Monoclinic Tl2CrV3O8 from first principles

The starting structure is that of Li2CrV3O8 (P-1), with Li replaced by Tl.

Method
VASP relaxed the atoms and the lattice in PBE+U, with PBE PAW potentials (O, V_pv, Cr_pv, Tl_d), a 520 eV cutoff, Gaussian smearing of 0.05 eV, U = 3.25 eV on V d, U = 3.7 eV on Cr d and 4×4×2 k-points along the computed cell's own vectors. r2SCAN was run once at that geometry, with no U, from the same starting spins. Its potential for Cr has the 3p shell in the core. The spins are collinear and spin–orbit coupling is left out, so no moment has an orbital part. An atom's moment is the part within a sphere round it, so the atoms' moments needn't add up to the cell's. In a test, such moments on V to Ni lay typically 0.2 to 0.4 μB from measured ordered moments. In a test, a search of spin orders like the one below ended with antiparallel spins for three in four known antiferromagnets, and with parallel ones for seven in eight ferromagnets.

Computing times, on virtual CPUs of a shared server
Method | k-points | Work | Runs | Total CPU time
PBE+U (VASP) | 4×4×2 | 1 cell of 28 atoms, relaxed | 7 | 17 h
r2SCAN (VASP) | 4×4×2 | 1 cell of 28 atoms, fixed geometry | 1 | 12 h
A total includes any relaxation, mostly from another method's geometry, and further runs for band edges, spin states, other properties or references, whose cells and meshes can differ.

The relaxed crystal lies within 0.1 Å of the higher symmetry R-3m. In a test of crystals so near a higher symmetry, about one in twenty had stopped over 1 meV per atom short of its minimum. In a metal, r2SCAN tends to overstate moments. The PBE+U formation energy is against the pure elements, each relaxed by the same method but with no U on V or Cr. It includes the fitted corrections of Wang et al. (2021) that the Materials Project uses: −0.687 eV for each O, −1.700 eV for each V and −1.999 eV for each Cr. In a test on known compounds, such values lay typically 0.05 eV per atom from measured enthalpies, and over 0.18 in one case of ten. It doesn't show whether the crystal is stable against other compounds.

Results
Net spin moment of the 28-atom cell: PBE+U gives 17.73 μB, r2SCAN gives 14.02 μB
Formation energy: PBE+U gives −1.971 eV/atom
Volume: PBE+U gives 13.26 Å³ per atom

In PBE+U the state given has parallel spins, and no gap or one of under 0.1 eV. Its spins started with sizes of 3 μB on V and 4 μB on Cr. The crystal was first relaxed from a start with parallel spins, and two other patterns of signs were then tried at that geometry. The first state is the one given. The nearest other had antiparallel spins that don't cancel, with a net moment of 3.28 μB for this cell, and lay 5 meV per atom of Cr or V above it. So small a difference leaves the true order open. The relaxation kept the symmetry of the atoms and their starting spins. Any distortions of under 0.02 Å were then averaged out. The crystal started in the space group P-1 and ended in C2/m. r2SCAN reached another spin state than PBE+U did.

Structure
The crystal is monoclinic (C2/m). Its 28-atom cell in POSCAR format:
Tl2CrV3O8
1.0
6.3926 0.0113 0.0052
3.2027 5.5509 -0.0478
3.1764 -1.7423 10.4883
O V Cr Tl
16 6 2 4
Direct
0.7271 0.1364 0.4092
0.7271 0.6364 0.9092
0.2729 0.3636 0.0908
0.2729 0.8636 0.5908
0.7259 0.9332 0.6151
0.7259 0.4332 0.1151
0.3171 0.3414 0.6149
0.3171 0.8414 0.1149
0.7259 0.341 0.6151
0.7259 0.841 0.1151
0.2741 0.159 0.8849
0.2741 0.659 0.3849
0.6829 0.1586 0.8851
0.6829 0.6586 0.3851
0.2741 0.5668 0.8849
0.2741 0.0668 0.3849
0.5 0.5 0
0 0.5 0
0.5 0.5 0.5
0.5 0 0.5
0 0 0.5
0.5 0 0
0.5 0.25 0.75
0.5 0.75 0.25
0.8746 0.0627 0.1869
0.8746 0.5627 0.6869
0.1254 0.4373 0.3131
0.1254 0.9373 0.8131

Spin moments in μB, in the same order of atoms:
PBE+U: −0.03 −0.03 −0.03 −0.03 −0.05 −0.05 −0.05 −0.05 −0.05 −0.05 −0.05 −0.05 −0.05 −0.05 −0.05 −0.05 1.90 1.90 1.90 1.90 1.90 1.90 3.04 3.04 0.02 0.02 0.02 0.02
r2SCAN: −0.15 −0.15 −0.15 −0.15 −0.13 −0.13 −0.13 −0.13 −0.13 −0.13 −0.13 −0.13 −0.13 −0.13 −0.13 −0.13 1.76 1.76 1.76 1.76 1.76 1.76 2.95 2.95 −0.20 −0.20 −0.20 −0.20